Crystal record: YGaAlN3 (Cm)

The starting structure is that of YGa2N3 (Cmc2_1), with 1/2 of the Ga replaced by Al in one ordered arrangement.

How was it computed?
VASP relaxed the cell in LDA, with PBE PAW potentials (N, Al, Ga_d, Y_sv), a 520 eV cutoff, Gaussian smearing of 0.02 eV. That geometry also served for the hybrid HSE06@PBE (GPAW). A copy was also relaxed with the machine-learned potential MACE-MPA-0+D3(BJ).

Computing times, on virtual CPUs of a shared server
Method | k-points | One run
LDA (VASP) | 5×5×5 | not given
LAK (VASP) | 5×5×5 | not given
HSE06@PBE (GPAW) | 3×3×3 | 4.1 min on 2 CPUs
MACE-MPA-0+D3(BJ) | n/a | under 1 s on 1 CPU
One run is the wall time to compute the 12-atom cell from scratch, at fixed geometry with those k-points, plus any analysis of its bands, orbitals and charges, which differs between methods.

The HSE06@PBE k-mesh misses a band edge, which was reached by a step of 0.09 eV along the LDA bands.

Where are the atoms?
{"space_group": "Cm (No. 8)", "abc_angstrom": [5.771, 10.103, 5.125], "angles": [90, 90.09, 90], "sites": [["N", "4b", 0.1424, 0.1894, 0.1489], ["N", "4b", 0.3634, 0.3075, 0.6356], ["N", "2a", 0.695, 0, 0.0733], ["N", "2a", 0.2921, 0, 0.5726], ["Al", "4b", 0.1675, 0.1738, 0.5116], ["Ga", "4b", 0.3351, 0.3253, 0.0096], ["Y", "2a", 0.6888, 0, 0.5345], ["Y", "2a", 0.3074, 0, 0.0321]]}

What does the calculation predict?
Property | LDA | HSE06@PBE | MACE-MPA-0+D3(BJ)
Band gap (eV) | 2.19 | 3.63 | n/a
Formation energy (eV/atom) | −1.430 | n/a | −1.261
Volume per atom (Å³) | 12.45 | n/a | 12.74
Bulk modulus (GPa) | n/a | n/a | 162

In LDA the gap is indirect; the valence edge is mainly N p; the conduction edge is mainly Y d.

What is known of its stability?
At 0 K, MACE-MPA-0+D3(BJ) finds no imaginary vibration in a supercell of 24 atoms.